Computed properties of TlIn3H4Se4 (P1)

TlIn3H4Se4 was modelled from InHS (P-1) by replacing 25% of the In by Tl in an ordered pattern, then replacing S by Se.

r2SCAN+D3(BJ): meta-GGA DFT (our DFT code), gave the structure
HSE06+D3(BJ): hybrid DFT (our DFT code), relaxed for itself
rVV10: plane-wave DFT (our DFT code), relaxed for itself

Computing times, on virtual CPUs of a shared AMD EPYC server
Method | k-points | One run
r2SCAN+D3(BJ) (our DFT code) | 7×4×3 | 2.9 min on 1 CPU
rVV10 (our DFT code) | 7×4×3 | 1.8 min on 1 CPU
TASK (GPAW) | 7×4×3 | not given
HISS (our DFT code) | 4×2×2 | 1.7 min on 1 CPU
HSE06+D3(BJ) (our DFT code) | 4×3×2 | 74 s on 2 CPUs
One run is the wall time to compute the 12-atom cell from scratch, at fixed geometry with those k-points, plus any analysis of its bands, orbitals and charges, which differs between methods. Semilocal runs correct the energies, forces and stresses of HSE06+D3(BJ) (our DFT code) for a coarse k-mesh, and a single run's time leaves them out.

Spin-orbit coupling is left out of the properties listed below, though the crystal holds Tl. HSE06+D3(BJ) (our DFT code): In tests on layered crystals, this functional made a layer's own lattice about 1% too small, and put the layers about 3% too close. The HSE06+D3(BJ) k-mesh is coarse, which can put its gap about 0.05 eV off.

The crystal is triclinic (P1). Its primitive cell in extended XYZ format, in Å:
12
Lattice="2.0239 3.508 -0.0233 -6.079 3.5077 0.026 -3.8356 0.0885 10.5262" pbc="T T T"
H -5.603 3.825 10.464
H -9.574 3.761 10.453
H -2.391 3.341 0.025
H 1.769 3.275 0.079
Se -3.874 4.703 7.931
Se -8.02 4.756 7.924
Se -3.973 2.382 2.599
Se 0.098 2.369 2.557
Tl -6.006 3.562 4.025
In -1.914 3.539 3.75
In -1.89 3.549 6.544
In -5.967 3.565 6.821

Property | Method and value
Band gap (eV) | r2SCAN+D3(BJ) gives 1.44, HSE06+D3(BJ) gives 1.92, rVV10 gives 0.84
Formation energy (eV/atom) | r2SCAN+D3(BJ) gives −0.360, HSE06+D3(BJ) gives −0.303, rVV10 gives −0.244
Volume per atom (Å³) | r2SCAN+D3(BJ) gives 24.88, HSE06+D3(BJ) gives 23.35, rVV10 gives 25.22
Harmonic-mean electron mass (m_e) | r2SCAN+D3(BJ) gives 0.268, HSE06+D3(BJ) gives 0.256, rVV10 gives 0.234

In r2SCAN+D3(BJ) the gap is direct; the valence edge is mainly Se p; the conduction edge is mainly Se p and In s. mBJ in the program VASP has no result, as it failed a test of convergence.

At 0 K, r2SCAN+D3(BJ) finds it unstable, with imaginary vibration at the zone centre (down to 60i cm⁻¹).